Relaxed structures: S2As2O9

Hydrostatic pressure was applied to S2As2O9. The atoms and the lattice relaxed at each pressure.

S2As2O9 (P21/c), relaxed in r2SCAN+D3(BJ):
{"group": "P2_1/c", "cell": {"a": 6.705, "b": 6.592, "c": 16.257, "beta": 93.36}, "sites": [["As", "4e", 0.1944, 0.2459, 0.4709], ["As", "4e", 0.3141, 0.1073, 0.7934], ["O", "4e", 0.0343, 0.6264, 0.7872], ["O", "4e", 0.1685, 0.1091, 0.88], ["O", "4e", 0.1976, 0.5079, 0.9154], ["O", "4e", 0.1998, 0.609, 0.5309], ["O", "4e", 0.3026, 0.569, 0.0938], ["O", "4e", 0.3168, 0.1066, 0.2828], ["O", "4e", 0.3737, 0.7331, 0.8277], ["O", "4e", 0.4358, 0.6089, 0.6466], ["O", "4e", 0.471, 0.2346, 0.9879], ["S", "4e", 0.2249, 0.5746, 0.826], ["S", "4e", 0.3566, 0.7294, 0.5711]]}

S2As2O9 (P21/c), relaxed in rVV10:
{"group": "P2_1/c", "cell": {"a": 6.714, "b": 6.579, "c": 16.367, "beta": 93.29}, "sites": [["As", "4e", 0.1905, 0.246, 0.9725], ["As", "4e", 0.3113, 0.092, 0.7928], ["O", "4e", 0.0278, 0.6323, 0.7838], ["O", "4e", 0.1641, 0.0966, 0.8808], ["O", "4e", 0.1815, 0.51, 0.9146], ["O", "4e", 0.1882, 0.6128, 0.5308], ["O", "4e", 0.2975, 0.5651, 0.0964], ["O", "4e", 0.3144, 0.1072, 0.2825], ["O", "4e", 0.3693, 0.7367, 0.8279], ["O", "4e", 0.4275, 0.6018, 0.6466], ["O", "4e", 0.4772, 0.2364, 0.9886], ["S", "4e", 0.2175, 0.5743, 0.825], ["S", "4e", 0.3513, 0.7306, 0.5722]]}

S2As2O9 (P21/c), relaxed in r2SCAN+D3(BJ)+SOC:
{"group": "P2_1/c", "cell": {"a": 6.704, "b": 6.596, "c": 16.268, "beta": 93.45}, "sites": [["As", "4e", 0.1949, 0.2457, 0.4707], ["As", "4e", 0.3142, 0.1077, 0.7933], ["O", "4e", 0.0342, 0.626, 0.7877], ["O", "4e", 0.1686, 0.1097, 0.8798], ["O", "4e", 0.1994, 0.6087, 0.5309], ["O", "4e", 0.1999, 0.5079, 0.9154], ["O", "4e", 0.3028, 0.5692, 0.0934], ["O", "4e", 0.3168, 0.1066, 0.2825], ["O", "4e", 0.3741, 0.733, 0.8273], ["O", "4e", 0.4358, 0.6091, 0.6465], ["O", "4e", 0.4713, 0.2335, 0.988], ["S", "4e", 0.2255, 0.5746, 0.8259], ["S", "4e", 0.3565, 0.7291, 0.571]]}

S2As2O9 (P21/c), relaxed in HSE06+D3(BJ):
{"group": "P2_1/c", "cell": {"a": 6.712, "b": 6.572, "c": 16.24, "beta": 93.59}, "sites": [["As", "4e", 0.1951, 0.2478, 0.4706], ["As", "4e", 0.3113, 0.1062, 0.7929], ["O", "4e", 0.0305, 0.6247, 0.7875], ["O", "4e", 0.1693, 0.1073, 0.88], ["O", "4e", 0.1948, 0.5046, 0.9144], ["O", "4e", 0.2027, 0.6079, 0.5319], ["O", "4e", 0.3028, 0.5693, 0.0937], ["O", "4e", 0.3098, 0.1081, 0.2822], ["O", "4e", 0.3681, 0.7312, 0.8273], ["O", "4e", 0.4391, 0.612, 0.6472], ["O", "4e", 0.4705, 0.2359, 0.9865], ["S", "4e", 0.2208, 0.5726, 0.8257], ["S", "4e", 0.3583, 0.7295, 0.5718]]}

S2As2O9 (P21/c), at 0.5 GPa, relaxed in r2SCAN+D3(BJ):
{"group": "P2_1/c", "cell": {"a": 6.661, "b": 6.537, "c": 16.081, "beta": 93.06}, "sites": [["As", "4e", 0.1915, 0.2472, 0.4725], ["As", "4e", 0.3113, 0.1046, 0.7925], ["O", "4e", 0.0358, 0.6381, 0.7861], ["O", "4e", 0.1666, 0.1063, 0.8807], ["O", "4e", 0.1897, 0.5089, 0.9156], ["O", "4e", 0.1987, 0.6094, 0.5313], ["O", "4e", 0.3003, 0.5663, 0.095], ["O", "4e", 0.3125, 0.1065, 0.282], ["O", "4e", 0.3782, 0.7331, 0.8293], ["O", "4e", 0.4358, 0.6097, 0.6477], ["O", "4e", 0.4707, 0.2377, 0.9881], ["S", "4e", 0.224, 0.5774, 0.8261], ["S", "4e", 0.3564, 0.7309, 0.5719]]}

S2As2O9 (P21/c), at 0.5 GPa, relaxed in rVV10:
{"group": "P2_1/c", "cell": {"a": 6.683, "b": 6.535, "c": 16.186, "beta": 92.93}, "sites": [["As", "4e", 0.1878, 0.2448, 0.9742], ["As", "4e", 0.3092, 0.0887, 0.7921], ["O", "4e", 0.0293, 0.6401, 0.7826], ["O", "4e", 0.1623, 0.0945, 0.8815], ["O", "4e", 0.1741, 0.5108, 0.9152], ["O", "4e", 0.188, 0.6144, 0.531], ["O", "4e", 0.2969, 0.5626, 0.0981], ["O", "4e", 0.3126, 0.1071, 0.2825], ["O", "4e", 0.3716, 0.7373, 0.8294], ["O", "4e", 0.4276, 0.6015, 0.6474], ["O", "4e", 0.4763, 0.2398, 0.9889], ["S", "4e", 0.2165, 0.5759, 0.8253], ["S", "4e", 0.3519, 0.7323, 0.573]]}

S2As2O9 (P21/c), at 0.5 GPa, relaxed in r2SCAN+D3(BJ)+SOC:
{"group": "P2_1/c", "cell": {"a": 6.662, "b": 6.535, "c": 16.078, "beta": 93.05}, "sites": [["As", "4e", 0.1916, 0.247, 0.4724], ["As", "4e", 0.3113, 0.1044, 0.7925], ["O", "4e", 0.0361, 0.6384, 0.786], ["O", "4e", 0.1666, 0.1062, 0.8808], ["O", "4e", 0.1893, 0.5089, 0.9155], ["O", "4e", 0.199, 0.6095, 0.5314], ["O", "4e", 0.3003, 0.5662, 0.0952], ["O", "4e", 0.3125, 0.1064, 0.282], ["O", "4e", 0.3782, 0.7331, 0.8294], ["O", "4e", 0.436, 0.6097, 0.6478], ["O", "4e", 0.4706, 0.2381, 0.988], ["S", "4e", 0.224, 0.5775, 0.826], ["S", "4e", 0.3565, 0.731, 0.572]]}

S2As2O9 (P21/c), at 0.5 GPa, relaxed in HSE06+D3(BJ):
{"group": "P2_1/c", "cell": {"a": 6.669, "b": 6.523, "c": 16.048, "beta": 93.19}, "sites": [["As", "4e", 0.1922, 0.2487, 0.4724], ["As", "4e", 0.3089, 0.1044, 0.792], ["O", "4e", 0.0321, 0.6356, 0.7865], ["O", "4e", 0.1674, 0.1053, 0.8807], ["O", "4e", 0.1873, 0.5058, 0.9149], ["O", "4e", 0.2019, 0.6088, 0.5323], ["O", "4e", 0.3012, 0.5666, 0.095], ["O", "4e", 0.3065, 0.1074, 0.2815], ["O", "4e", 0.3723, 0.7316, 0.8289], ["O", "4e", 0.4392, 0.6127, 0.6483], ["O", "4e", 0.4698, 0.2389, 0.9869], ["S", "4e", 0.2201, 0.5755, 0.8259], ["S", "4e", 0.3583, 0.7312, 0.5725]]}

S2As2O9 (P21/c), at 1 GPa, relaxed in r2SCAN+D3(BJ):
{"group": "P2_1/c", "cell": {"a": 6.628, "b": 6.491, "c": 15.927, "beta": 92.77}, "sites": [["As", "4e", 0.189, 0.248, 0.4738], ["As", "4e", 0.3089, 0.1022, 0.7918], ["O", "4e", 0.0371, 0.6466, 0.7849], ["O", "4e", 0.1649, 0.1041, 0.8814], ["O", "4e", 0.1821, 0.5099, 0.9158], ["O", "4e", 0.1988, 0.6098, 0.5315], ["O", "4e", 0.298, 0.5642, 0.0964], ["O", "4e", 0.3096, 0.1062, 0.2815], ["O", "4e", 0.3806, 0.7334, 0.8307], ["O", "4e", 0.4361, 0.6101, 0.6486], ["O", "4e", 0.47, 0.2416, 0.9881], ["S", "4e", 0.2228, 0.5795, 0.8261], ["S", "4e", 0.3565, 0.7324, 0.5726]]}

S2As2O9 (P21/c), at 1 GPa, relaxed in rVV10:
{"group": "P2_1/c", "cell": {"a": 6.658, "b": 6.503, "c": 16.037, "beta": 92.65}, "sites": [["As", "4e", 0.1857, 0.2438, 0.9756], ["As", "4e", 0.3077, 0.0866, 0.7914], ["O", "4e", 0.0302, 0.6455, 0.782], ["O", "4e", 0.1609, 0.0933, 0.882], ["O", "4e", 0.1695, 0.5116, 0.9158], ["O", "4e", 0.1877, 0.6156, 0.531], ["O", "4e", 0.2964, 0.5609, 0.0993], ["O", "4e", 0.3113, 0.1069, 0.2823], ["O", "4e", 0.3731, 0.7378, 0.8303], ["O", "4e", 0.4277, 0.6013, 0.648], ["O", "4e", 0.4757, 0.2421, 0.9892], ["S", "4e", 0.2158, 0.5772, 0.8255], ["S", "4e", 0.3523, 0.7335, 0.5734]]}

S2As2O9 (P21/c), at 1 GPa, relaxed in r2SCAN+D3(BJ)+SOC:
{"group": "P2_1/c", "cell": {"a": 6.627, "b": 6.492, "c": 15.929, "beta": 92.77}, "sites": [["As", "4e", 0.189, 0.248, 0.4738], ["As", "4e", 0.3089, 0.1026, 0.7918], ["O", "4e", 0.0373, 0.6469, 0.7849], ["O", "4e", 0.1649, 0.1042, 0.8813], ["O", "4e", 0.1821, 0.5098, 0.9158], ["O", "4e", 0.1988, 0.6097, 0.5315], ["O", "4e", 0.2979, 0.5643, 0.0963], ["O", "4e", 0.3096, 0.1062, 0.2815], ["O", "4e", 0.3809, 0.7333, 0.8307], ["O", "4e", 0.4362, 0.6102, 0.6486], ["O", "4e", 0.47, 0.2416, 0.9881], ["S", "4e", 0.2229, 0.5796, 0.8262], ["S", "4e", 0.3565, 0.7324, 0.5726]]}

S2As2O9 (P21/c), at 1 GPa, relaxed in HSE06+D3(BJ):
{"group": "P2_1/c", "cell": {"a": 6.634, "b": 6.487, "c": 15.892, "beta": 92.89}, "sites": [["As", "4e", 0.1901, 0.2491, 0.4738], ["As", "4e", 0.3071, 0.1035, 0.7913], ["O", "4e", 0.0336, 0.6432, 0.7858], ["O", "4e", 0.1659, 0.1043, 0.8814], ["O", "4e", 0.1821, 0.5067, 0.9155], ["O", "4e", 0.2012, 0.6092, 0.5325], ["O", "4e", 0.2996, 0.5647, 0.0959], ["O", "4e", 0.3046, 0.1069, 0.2811], ["O", "4e", 0.3756, 0.7319, 0.8301], ["O", "4e", 0.4392, 0.6133, 0.6491], ["O", "4e", 0.4694, 0.2412, 0.9873], ["S", "4e", 0.2199, 0.5776, 0.8262], ["S", "4e", 0.3582, 0.7324, 0.573]]}

S2As2O9 (P21/c), at 1.5 GPa, relaxed in r2SCAN+D3(BJ) (doubtful: two programs disagree under rVV10):
{"group": "P2_1/c", "cell": {"a": 6.601, "b": 6.46, "c": 15.791, "beta": 92.46}, "sites": [["As", "4e", 0.1868, 0.2493, 0.4752], ["As", "4e", 0.3074, 0.1002, 0.7913], ["O", "4e", 0.0373, 0.6507, 0.7842], ["O", "4e", 0.1634, 0.1024, 0.882], ["O", "4e", 0.1767, 0.51, 0.9163], ["O", "4e", 0.1985, 0.6108, 0.5315], ["O", "4e", 0.2973, 0.5627, 0.0975], ["O", "4e", 0.3083, 0.1066, 0.2814], ["O", "4e", 0.3812, 0.7335, 0.8316], ["O", "4e", 0.4362, 0.6095, 0.6492], ["O", "4e", 0.4692, 0.244, 0.9884], ["S", "4e", 0.2216, 0.5802, 0.8264], ["S", "4e", 0.3568, 0.7334, 0.5731]]}

S2As2O9 (P21/c), at 1.5 GPa, relaxed in rVV10 (doubtful: two programs disagree under rVV10):
{"group": "P2_1/c", "cell": {"a": 6.634, "b": 6.475, "c": 15.909, "beta": 92.41}, "sites": [["As", "4e", 0.1837, 0.243, 0.9769], ["As", "4e", 0.3064, 0.0845, 0.7909], ["O", "4e", 0.0308, 0.6496, 0.7814], ["O", "4e", 0.1595, 0.0922, 0.8824], ["O", "4e", 0.1652, 0.5121, 0.9163], ["O", "4e", 0.1876, 0.6167, 0.5309], ["O", "4e", 0.2959, 0.5595, 0.1003], ["O", "4e", 0.3106, 0.1069, 0.2824], ["O", "4e", 0.3741, 0.7383, 0.8312], ["O", "4e", 0.4277, 0.6008, 0.6484], ["O", "4e", 0.475, 0.2443, 0.9895], ["S", "4e", 0.2151, 0.578, 0.8257], ["S", "4e", 0.3527, 0.7345, 0.5738]]}

S2As2O9 (P21/c), at 1.5 GPa, relaxed in r2SCAN+D3(BJ)+SOC:
{"group": "P2_1/c", "cell": {"a": 6.6, "b": 6.458, "c": 15.795, "beta": 92.48}, "sites": [["As", "4e", 0.1868, 0.2492, 0.4751], ["As", "4e", 0.3073, 0.1003, 0.7913], ["O", "4e", 0.0376, 0.6514, 0.7842], ["O", "4e", 0.1634, 0.1024, 0.8819], ["O", "4e", 0.1766, 0.5102, 0.9163], ["O", "4e", 0.1986, 0.6105, 0.5315], ["O", "4e", 0.2969, 0.5627, 0.0974], ["O", "4e", 0.3082, 0.1064, 0.2814], ["O", "4e", 0.3817, 0.7336, 0.8317], ["O", "4e", 0.4362, 0.6097, 0.6492], ["O", "4e", 0.4692, 0.2441, 0.9884], ["S", "4e", 0.2217, 0.5804, 0.8264], ["S", "4e", 0.3567, 0.7334, 0.5731]]}

S2As2O9 (P21/c), at 1.5 GPa, relaxed in HSE06+D3(BJ):
{"group": "P2_1/c", "cell": {"a": 6.605, "b": 6.45, "c": 15.764, "beta": 92.6}, "sites": [["As", "4e", 0.1877, 0.2498, 0.4751], ["As", "4e", 0.3054, 0.1015, 0.7907], ["O", "4e", 0.0343, 0.6494, 0.7852], ["O", "4e", 0.1642, 0.1027, 0.8818], ["O", "4e", 0.177, 0.5078, 0.9158], ["O", "4e", 0.201, 0.6097, 0.5325], ["O", "4e", 0.2981, 0.563, 0.0969], ["O", "4e", 0.3029, 0.1065, 0.2807], ["O", "4e", 0.3774, 0.7325, 0.8311], ["O", "4e", 0.4392, 0.6133, 0.6497], ["O", "4e", 0.4686, 0.2439, 0.9876], ["S", "4e", 0.2191, 0.5793, 0.8263], ["S", "4e", 0.3583, 0.7335, 0.5734]]}

S2As2O9 (P21/c), at 2 GPa, relaxed in r2SCAN+D3(BJ):
{"group": "P2_1/c", "cell": {"a": 6.573, "b": 6.428, "c": 15.689, "beta": 92.3}, "sites": [["As", "4e", 0.185, 0.2499, 0.4762], ["As", "4e", 0.3058, 0.0989, 0.7907], ["O", "4e", 0.0381, 0.6562, 0.7837], ["O", "4e", 0.162, 0.1014, 0.8822], ["O", "4e", 0.1729, 0.511, 0.9166], ["O", "4e", 0.1983, 0.6106, 0.5315], ["O", "4e", 0.2954, 0.5615, 0.0981], ["O", "4e", 0.3068, 0.1061, 0.2811], ["O", "4e", 0.3831, 0.7341, 0.8324], ["O", "4e", 0.4362, 0.6099, 0.6497], ["O", "4e", 0.4688, 0.2461, 0.9886], ["S", "4e", 0.2211, 0.5817, 0.8265], ["S", "4e", 0.3567, 0.7342, 0.5734]]}

S2As2O9 (P21/c), at 2 GPa, relaxed in rVV10:
{"group": "P2_1/c", "cell": {"a": 6.612, "b": 6.452, "c": 15.803, "beta": 92.24}, "sites": [["As", "4e", 0.1821, 0.2422, 0.9779], ["As", "4e", 0.3052, 0.0831, 0.7904], ["O", "4e", 0.0315, 0.6534, 0.781], ["O", "4e", 0.1583, 0.0915, 0.8827], ["O", "4e", 0.1623, 0.5127, 0.9168], ["O", "4e", 0.1874, 0.6172, 0.5308], ["O", "4e", 0.2951, 0.5583, 0.101], ["O", "4e", 0.3098, 0.1068, 0.2823], ["O", "4e", 0.3754, 0.7387, 0.8318], ["O", "4e", 0.4277, 0.6008, 0.6488], ["O", "4e", 0.4744, 0.2459, 0.9898], ["S", "4e", 0.2148, 0.5788, 0.8259], ["S", "4e", 0.3529, 0.7353, 0.5741]]}

S2As2O9 (P21/c), at 2 GPa, relaxed in r2SCAN+D3(BJ)+SOC:
{"group": "P2_1/c", "cell": {"a": 6.573, "b": 6.43, "c": 15.69, "beta": 92.3}, "sites": [["As", "4e", 0.185, 0.2499, 0.4761], ["As", "4e", 0.3057, 0.0993, 0.7907], ["O", "4e", 0.0382, 0.6563, 0.7837], ["O", "4e", 0.1619, 0.1016, 0.8822], ["O", "4e", 0.1731, 0.511, 0.9166], ["O", "4e", 0.1985, 0.6104, 0.5315], ["O", "4e", 0.2952, 0.5616, 0.098], ["O", "4e", 0.3067, 0.1061, 0.2811], ["O", "4e", 0.3832, 0.734, 0.8324], ["O", "4e", 0.4364, 0.6101, 0.6497], ["O", "4e", 0.4687, 0.2461, 0.9886], ["S", "4e", 0.2212, 0.5818, 0.8265], ["S", "4e", 0.3568, 0.7342, 0.5734]]}

S2As2O9 (P21/c), at 2 GPa, relaxed in HSE06+D3(BJ):
{"group": "P2_1/c", "cell": {"a": 6.577, "b": 6.423, "c": 15.655, "beta": 92.39}, "sites": [["As", "4e", 0.1858, 0.2497, 0.9761], ["As", "4e", 0.3038, 0.1007, 0.7902], ["O", "4e", 0.0353, 0.6547, 0.7848], ["O", "4e", 0.1625, 0.1021, 0.8821], ["O", "4e", 0.1735, 0.5088, 0.9162], ["O", "4e", 0.2009, 0.6094, 0.5325], ["O", "4e", 0.2963, 0.5621, 0.0975], ["O", "4e", 0.3016, 0.106, 0.2804], ["O", "4e", 0.3795, 0.7329, 0.8319], ["O", "4e", 0.4394, 0.6135, 0.6503], ["O", "4e", 0.468, 0.2459, 0.9879], ["S", "4e", 0.2189, 0.5809, 0.8265], ["S", "4e", 0.3583, 0.7341, 0.5737]]}
